Relaxed structures: Ga3As2Sb

Films of Ga3As2Sb with (010) faces were cut to different thicknesses. Each has the bulk's composition, and bare surfaces. Indices refer to the conventional cell of the ordered crystal (Imm2). On the cubic axes of the simpler crystal in which As and Sb aren't told apart, (010) is of the type {110}. The in-plane lattice was held at the bulk's, and all atoms relaxed.

The (010) surface of Ga3As2Sb (Imm2), 12.3 Å film, relaxed in PBEsol (VASP):
12
Lattice="4.1132 0 0 0 5.8055 0 0 0 23.484" pbc="T T F"
As 2.057 1.563 6.337
Ga 0 0.387 6.978
Ga 2.057 2.637 8.562
Sb 0 4.235 8.709
As 2.057 1.36 10.688
Ga 0 5.783 10.868
Ga 2.057 2.88 12.616
As 0 4.263 12.796
Sb 2.057 1.333 14.775
Ga 0 5.54 14.922
Ga 2.057 3.289 16.506
As 0 4.466 17.147

The (010) surface of Ga3As2Sb (Imm2), 18.5 Å film, relaxed in PBEsol (VASP):
18
Lattice="4.1132 0 0 0 5.8055 0 0 0 29.6468" pbc="T T F"
As 2.057 1.605 6.342
Ga 0 0.422 6.965
Ga 2.057 2.667 8.574
Sb 0 4.266 8.689
As 2.057 1.394 10.704
Ga 0 0.009 10.841
Ga 2.057 2.901 12.65
As 0 4.283 12.755
Sb 2.057 1.394 14.823
Ga 0 5.604 14.823
As 0 4.283 16.891
Ga 2.057 2.901 16.997
Ga 0 0.009 18.806
As 2.057 1.394 18.943
Sb 0 4.266 20.958
Ga 2.057 2.667 21.072
Ga 0 0.422 22.682
As 2.057 1.605 23.304
